Relaxed structures from a DFT study of H on F's site in CaF2 (Fm-3m)

They can include metastable forms and reference structures, such as a clean host or a free molecule. Learned potentials proposed many of the starting structures, and made any amorphous part.

A periodic cell (Ca20F39H, charge -2), relaxed in HSE06:
60
Lattice="-2.7192 5.4383 8.1575 8.1575 5.4383 2.7192 -8.1575 5.4383 -2.7192" pbc="T T T"
Ca -8.129 5.473 -2.677
Ca -5.516 5.614 -0.08
H -5.572 8.017 -0.115
Ca -2.763 2.717 0.004
Ca -2.824 8.155 -0.025
F -1.382 4.075 1.332
F 1.283 4.221 1.29
F -1.36 6.795 1.308
F 1.352 6.788 1.345
F 1.349 9.405 1.342
F -1.384 9.496 1.344
F -4.094 4.043 1.368
F -3.999 6.728 1.419
F 4.057 6.794 1.379
F -4.031 9.564 1.402
F -6.868 6.717 1.537
Ca 0.18 2.633 2.645
Ca -5.446 8.135 2.59
Ca 2.692 5.326 2.706
Ca -2.705 5.386 2.697
Ca -0.001 8.156 2.68
Ca -2.704 10.891 2.714
F -1.381 6.79 4.005
F -1.388 4.073 4.08
F 1.295 4.142 4.144
F -4.085 6.781 4.064
F 1.316 6.793 4.053
F 3.996 6.776 4.074
F 6.649 6.797 4.064
F -9.52 9.487 4.063
F -6.792 9.483 4.06
F -4.084 9.495 4.053
F -1.385 9.491 4.074
F 1.33 9.492 4.067
F -4.093 12.229 4.053
F -1.382 12.216 4.092
Ca -0.033 5.44 5.441
Ca -2.74 8.135 5.424
Ca 2.672 8.154 5.408
Ca -5.445 10.839 5.385
Ca -2.713 13.591 5.423
Ca -0.025 10.822 5.464
F -1.4 6.78 6.656
F -6.624 12.174 6.719
F -4.117 6.794 6.774
F 1.347 6.778 6.764
F -6.802 9.506 6.785
F -4.107 9.506 6.763
F -1.394 9.498 6.779
F 1.358 9.509 6.776
F 4.067 9.499 6.781
F -4.032 12.219 6.75
F -1.349 12.223 6.795
F 1.361 12.227 6.849
Ca -2.753 10.878 8.123
Ca 2.719 10.876 8.136
Ca 0.003 13.593 8.171
Ca -0.079 8.078 8.341
F 4.063 9.48 9.48
F 1.414 9.59 9.456

A periodic cell (Ca20F39H, charge +2), relaxed in DD-RSH-CAM:
60
Lattice="-2.7192 5.4383 8.1575 8.1575 5.4383 2.7192 -8.1575 5.4383 -2.7192" pbc="T T T"
F -4.092 4.089 -1.347
F -4.325 6.835 -1.325
Ca -2.731 2.77 -0.067
Ca -0.006 5.433 0.013
Ca -2.797 8.083 0.039
Ca -5.386 5.336 0.092
H 0.47 1.736 0.293
F -0.248 1.553 1.106
F -6.805 6.814 1.174
F 1.367 6.79 1.347
F -4.061 4.029 1.364
F -1.371 4.037 1.396
F 1.41 3.968 1.389
F 4.142 4.149 1.38
F -4.083 6.731 1.402
F -4.111 9.47 1.386
F -1.443 9.541 1.375
F 1.331 9.603 1.358
F -1.352 6.799 1.461
Ca 2.794 5.464 2.716
Ca -5.436 8.127 2.725
Ca -2.714 5.435 2.768
Ca 0.013 8.134 2.782
Ca -2.824 10.756 2.816
Ca -0.006 2.915 2.881
F -1.41 12.255 3.903
F -9.506 9.531 4.028
F -1.354 4.134 4.137
F 1.403 4.122 4.122
F -4.049 6.812 4.109
F 1.474 6.795 4.073
F 4.352 6.758 4.063
F -6.8 9.516 4.098
F -4.131 9.487 4.133
F -1.391 9.507 4.087
F 1.358 9.5 4.087
F -4.153 12.188 4.09
F -1.298 6.825 4.342
Ca 0.109 5.407 5.437
Ca 2.758 8.158 5.438
Ca -0.011 10.896 5.376
Ca -2.76 13.524 5.378
Ca -2.763 8.204 5.46
Ca -5.509 10.878 5.463
F 1.434 9.593 6.747
F -1.403 12.236 6.735
F 1.34 12.247 6.723
F 1.265 6.849 6.799
F -4.076 9.491 6.816
F -1.318 9.521 6.78
F 4.106 9.502 6.782
F -4.045 6.687 6.86
F -4.178 12.163 6.85
F -1.528 6.972 7.601
Ca -2.852 15.909 8.033
Ca 0.188 8.385 8.122
Ca 2.746 10.909 8.123
Ca 0.003 13.574 8.13
F 4.011 9.342 9.442
F 1.38 12.278 9.476

A periodic cell (Ca20F39H, charge +1, net moment 1 μB), relaxed in DD-RSH-CAM:
60
Lattice="-2.7192 5.4383 8.1575 8.1575 5.4383 2.7192 -8.1575 5.4383 -2.7192" pbc="T T T"
H -6.797 6.797 -1.358
F -4.311 6.8 -1.359
F -4.051 4.056 -1.335
Ca -2.663 2.698 -0.011
Ca -0.016 5.439 -0.002
Ca -2.775 8.136 0.005
Ca -5.328 5.316 0.102
F -6.803 6.802 1.125
F -4.097 9.506 1.346
F -1.388 9.495 1.328
F 1.359 3.912 1.356
F -4.021 4.031 1.388
F -1.362 4.106 1.388
F -4.077 6.765 1.379
F -1.359 6.806 1.393
F 1.36 6.8 1.356
F 1.36 9.687 1.356
Ca 2.735 5.438 2.714
Ca -5.435 8.181 2.701
Ca 0.002 8.164 2.731
Ca -2.704 10.859 2.719
Ca -0.106 2.847 2.826
Ca -2.714 5.468 2.761
F -1.391 4.132 4.133
F 1.33 4.107 4.104
F -4.078 6.825 4.075
F 1.397 6.798 4.074
F 4.174 6.773 4.054
F 7.031 6.802 4.068
F -9.549 9.499 4.073
F -6.809 9.534 4.093
F -4.078 9.521 4.075
F -1.349 9.533 4.058
F 1.391 9.499 4.077
F -4.079 12.216 4.075
F -1.383 12.274 4.076
F -1.338 6.828 4.17
Ca 2.765 8.135 5.43
Ca -5.454 10.859 5.432
Ca -0.008 10.903 5.38
Ca -2.765 13.573 5.44
Ca 0.007 5.466 5.49
Ca -2.723 8.181 5.45
F 1.391 9.57 6.737
F 1.338 12.265 6.7
F -4.081 6.765 6.771
F 1.381 6.836 6.793
F -4.061 9.506 6.805
F -1.332 9.546 6.767
F 4.078 9.521 6.795
F -4.174 12.212 6.815
F -1.396 12.236 6.795
F -1.356 6.802 7.027
Ca 0.104 8.286 8.043
Ca 2.714 10.906 8.108
Ca -0.002 13.602 8.138
F 1.361 9.542 9.482
F 4.02 9.469 9.482
F 1.358 12.243 9.478
Ca 5.327 10.755 10.768

A periodic cell (Ca20F39H), relaxed in DD-RSH-CAM:
60
Lattice="-2.7192 5.4383 8.1575 8.1575 5.4383 2.7192 -8.1575 5.4383 -2.7192" pbc="T T T"
H -6.795 6.806 -1.355
F -4.09 6.803 -1.364
Ca -2.717 2.723 -0.004
Ca -5.425 5.425 0.006
Ca -2.719 8.158 -0.003
F -6.795 6.801 1.345
F -4.072 4.074 1.364
F -1.362 4.084 1.359
F 1.36 4.076 1.356
F -4.076 6.802 1.357
F -1.357 6.802 1.361
F 1.359 6.8 1.355
F -4.079 9.519 1.355
F -1.364 9.516 1.357
F 1.357 9.524 1.356
Ca -0.01 2.734 2.728
Ca -2.721 5.444 2.716
Ca 2.72 5.442 2.716
Ca -5.437 8.16 2.716
Ca 0.002 8.16 2.72
Ca -2.719 10.878 2.719
F -1.366 4.089 4.083
F 1.36 4.086 4.08
F -4.079 6.801 4.077
F -1.36 6.803 4.081
F 1.363 6.799 4.074
F 4.085 6.798 4.075
F 6.804 6.801 4.077
F -9.519 9.515 4.072
F -6.798 9.52 4.076
F -4.08 9.519 4.075
F -1.359 9.52 4.074
F 1.36 9.517 4.077
F -4.08 12.238 4.074
F -1.362 12.24 4.078
Ca 0.002 5.445 5.439
Ca -2.72 8.163 5.436
Ca 2.719 8.159 5.434
Ca -5.439 10.88 5.435
Ca 0.001 10.88 5.431
Ca -2.724 13.595 5.434
F -4.084 6.8 6.79
F -1.364 6.8 6.8
F 1.364 6.802 6.792
F -6.792 9.515 6.793
F -4.078 9.519 6.794
F -1.361 9.527 6.789
F 1.365 9.528 6.789
F 4.079 9.52 6.795
F -4.084 12.237 6.796
F -1.361 12.24 6.796
F 1.356 12.243 6.79
Ca 0.007 8.171 8.136
Ca -2.723 10.879 8.154
Ca 2.717 10.881 8.15
Ca 0.001 13.601 8.156
F 1.361 9.52 9.513
F 4.073 9.515 9.508
F 1.36 12.238 9.511
Ca 5.428 10.87 10.865

A periodic cell (Ca20F39H, charge -1, net moment 1 μB), relaxed in DD-RSH-CAM:
60
Lattice="-2.7192 5.4383 8.1575 8.1575 5.4383 2.7192 -8.1575 5.4383 -2.7192" pbc="T T T"
H -6.733 6.869 -1.433
Ca -2.75 2.752 -0.019
Ca 0.013 5.434 0.011
Ca -5.566 5.45 -0.015
Ca -2.748 8.137 -0.012
Ca 0.001 10.887 0.121
F -1.359 4.095 1.349
F -1.436 9.445 1.292
F 1.434 9.411 1.275
F -4.074 4.084 1.357
F 1.365 4.086 1.357
F -4.063 6.801 1.355
F -1.349 6.793 1.352
F 1.363 6.777 1.361
F 4.073 6.797 1.36
F -4.085 9.528 1.361
F -6.715 6.882 1.46
Ca 0.006 2.608 2.708
Ca -2.705 5.44 2.699
Ca 2.7 5.435 2.731
Ca -5.406 8.189 2.729
Ca 0.002 8.247 2.711
Ca -2.62 10.884 2.717
F 6.686 6.882 4
F -1.368 4.088 4.07
F 1.354 4.092 4.081
F -4.07 6.8 4.076
F -1.363 6.795 4.068
F 1.345 6.795 4.075
F 4.053 6.796 4.08
F 1.426 9.445 4.145
F -9.515 9.52 4.061
F -6.792 9.522 4.07
F -4.077 9.528 4.089
F -1.418 9.454 4.139
F -4.084 12.24 4.088
F -1.431 12.308 4.153
Ca 0.008 10.884 5.334
Ca -0.013 5.438 5.42
Ca 2.742 8.138 5.444
Ca -5.44 10.881 5.434
Ca -2.726 8.141 5.46
Ca -2.729 13.624 5.463
F -4.092 6.803 6.784
F -1.358 6.801 6.78
F 1.364 6.798 6.785
F -6.791 9.525 6.777
F -4.08 9.527 6.795
F -1.353 9.528 6.796
F 1.378 9.529 6.796
F 4.083 9.525 6.798
F -6.79 12.241 6.776
F -4.08 12.236 6.8
F -1.355 12.234 6.805
F 1.376 12.234 6.812
Ca 0.009 8.181 8.131
Ca 0.015 13.573 8.126
Ca 2.725 10.883 8.159
F 1.359 9.528 9.514
F 4.062 9.519 9.511

A periodic cell (Ca20F39H, charge -2), relaxed in DD-RSH-CAM:
60
Lattice="-2.7192 5.4383 8.1575 8.1575 5.4383 2.7192 -8.1575 5.4383 -2.7192" pbc="T T T"
Ca -8.147 5.452 -2.698
Ca -5.499 5.601 -0.059
H -5.516 8.057 -0.078
Ca -2.762 2.713 0.002
Ca -2.835 8.159 -0.018
F -1.383 4.077 1.335
F 1.286 4.22 1.291
F -1.36 6.793 1.299
F 1.352 6.772 1.345
F 1.344 9.367 1.335
F -1.386 9.491 1.339
F -4.093 4.04 1.367
F -3.993 6.719 1.429
F 4.056 6.798 1.378
F -4.023 9.577 1.42
F -6.866 6.722 1.545
Ca -5.447 8.138 2.581
Ca 0.173 2.653 2.664
Ca 2.694 5.321 2.707
Ca -2.704 5.386 2.699
Ca -0.002 8.151 2.676
Ca -2.704 10.893 2.714
F -1.384 6.788 3.985
F -1.389 4.073 4.078
F -4.086 6.786 4.064
F 1.307 6.795 4.057
F 3.974 6.78 4.074
F 6.609 6.794 4.06
F -9.524 9.48 4.057
F -6.789 9.485 4.064
F -4.086 9.498 4.059
F -1.388 9.492 4.075
F 1.331 9.49 4.069
F -4.092 12.227 4.055
F -1.384 12.219 4.095
F 1.285 4.152 4.152
Ca -0.036 5.442 5.445
Ca -2.74 8.133 5.423
Ca 2.672 8.153 5.407
Ca -5.449 10.841 5.391
Ca -2.716 13.59 5.424
Ca -0.022 10.825 5.457
F -1.409 6.774 6.614
F -6.615 12.179 6.725
F -4.023 12.214 6.747
F -4.122 6.79 6.768
F 1.349 6.783 6.766
F -6.8 9.506 6.788
F -4.105 9.505 6.76
F -1.388 9.502 6.775
F 1.357 9.511 6.775
F 4.068 9.499 6.78
F -1.348 12.217 6.793
F 1.361 12.225 6.854
Ca -2.751 10.874 8.125
Ca 2.723 10.879 8.132
Ca 0 13.589 8.169
Ca -0.06 8.097 8.336
F 1.422 9.599 9.446
F 4.065 9.479 9.481

A periodic cell (Ca20F39H, charge -1, net moment 1 μB), relaxed in DD-RSH-CAM:
60
Lattice="-2.7192 5.4383 8.1575 8.1575 5.4383 2.7192 -8.1575 5.4383 -2.7192" pbc="T T T"
F -4.079 4.067 -1.354
H -6.88 6.721 -1.428
Ca -2.739 2.719 0.015
Ca -5.447 5.547 -0.004
Ca -2.817 8.151 -0.009
Ca -0.027 10.854 -0.008
F 1.277 4.182 1.287
F -4.091 4.07 1.365
F -1.374 4.072 1.359
F -4.006 6.729 1.429
F -1.354 6.8 1.354
F 1.361 6.818 1.356
F 4.075 6.802 1.374
F -1.36 9.508 1.353
F 1.359 9.514 1.356
F -4.019 9.578 1.418
F -6.876 6.715 1.468
Ca -5.442 8.148 2.625
Ca 0.12 2.709 2.717
Ca -2.695 5.407 2.729
Ca 2.711 5.355 2.716
Ca 0.011 8.159 2.705
Ca -2.697 10.896 2.726
F -1.363 4.073 4.091
F -4.069 6.795 4.083
F -1.358 6.798 4.078
F 1.352 6.802 4.068
F 4.066 6.801 4.083
F 6.783 6.796 4.078
F -9.52 9.51 4.083
F -6.796 9.507 4.087
F -4.068 9.504 4.076
F -1.362 9.509 4.078
F 1.349 9.504 4.074
F -4.082 12.234 4.07
F -1.37 12.233 4.09
F 1.295 4.149 4.154
Ca -2.722 8.151 5.44
Ca 2.699 8.157 5.424
Ca -5.426 10.845 5.405
Ca -2.717 13.592 5.434
Ca -0.016 5.46 5.465
Ca -0.02 10.842 5.473
F -6.701 12.154 6.717
F -4.09 6.798 6.796
F -1.38 6.794 6.793
F 1.352 6.796 6.784
F -4.088 9.51 6.792
F -1.381 9.506 6.794
F 1.355 9.51 6.794
F 4.078 9.509 6.793
F -4.066 12.239 6.779
F -1.359 12.236 6.802
F 1.361 12.237 6.824
Ca -2.752 10.903 8.141
Ca 2.728 10.895 8.134
Ca 0.01 13.597 8.176
Ca -0.013 8.148 8.282
F 4.081 9.508 9.503
F 1.425 9.587 9.452
